ThBrCl (P21/m)

The starting structure is a calculated one from the Alexandria database (agm003599238).

How was it computed?
The geometry is from r2SCAN+D3(BJ) (our DFT code, 500 eV cutoff) under symmetry constraints. Single-point runs followed with the hybrid HSE06+D3(BJ) (our DFT code). Values from rVV10 (our DFT code) follow a separate relaxation.

Computing times, on virtual CPUs of a shared AMD EPYC server
Method | k-points | One run
r2SCAN+D3(BJ) (our DFT code) | 5×9×5 | 39 s on 1 CPU
rVV10 (our DFT code) | 5×9×5 | 29 s on 1 CPU
r2SCAN+SOC (our DFT code) | 5×9×5 | 58 s on 2 CPUs
r2SCAN-L (VASP) | 5×9×5 | not given
TASK (VASP) | 5×9×5 | not given
HSE06+D3(BJ) (our DFT code) | 5×9×5 | 45 s on 4 CPUs
One run is the wall time to compute the 6-atom cell from scratch, at fixed geometry with those k-points, plus any analysis of its bands, orbitals and charges, which differs between methods.

The formation energy's elemental references include the Br2 molecule. HSE06+D3(BJ) tends to make a metal's bands too wide and its moments too large, so a GGA is often nearer to measurement. The density of states is a broadened average over interpolated bands, and can be 20% or more from the value at the Fermi level itself.

Where are the atoms?
The crystal is monoclinic (P21/m). Its primitive cell in JSON:
{"lattice_angstrom": [[6.2728, 0.0, 0.0576], [0.0, 3.643, 0.0], [-0.2005, 0.0, 7.3513]], "species": ["Cl", "Cl", "Br", "Br", "Th", "Th"], "fractional": [[0.9114, 0.75, 0.7267], [0.0886, 0.25, 0.2733], [0.5914, 0.75, 0.2937], [0.4086, 0.25, 0.7063], [0.2469, 0.75, 0.0011], [0.7531, 0.25, 0.9989]]}

What is known of its stability?
At 0 K, rVV10 finds no imaginary vibration at the zone centre.

What does the calculation predict?
Formation energy (eV/atom): r2SCAN+D3(BJ) gives −1.987, rVV10 gives −1.864
Volume per atom (Å³): r2SCAN+D3(BJ) gives 28.01, rVV10 gives 28.55
Bulk modulus (GPa): rVV10 gives 32
Density of states at E_F (states/eV per atom): r2SCAN+D3(BJ) gives 0.43, HSE06+D3(BJ) gives 0.28, rVV10 gives 0.49

It has no band gap in r2SCAN+D3(BJ), and the states at the Fermi level are mainly Th d and Th f. It has none in HSE06+D3(BJ) either. With 7×12×6 k-points in place of 5×9×5, r2SCAN+D3(BJ) gives a density of states at E_F of 0.47 states/eV per atom.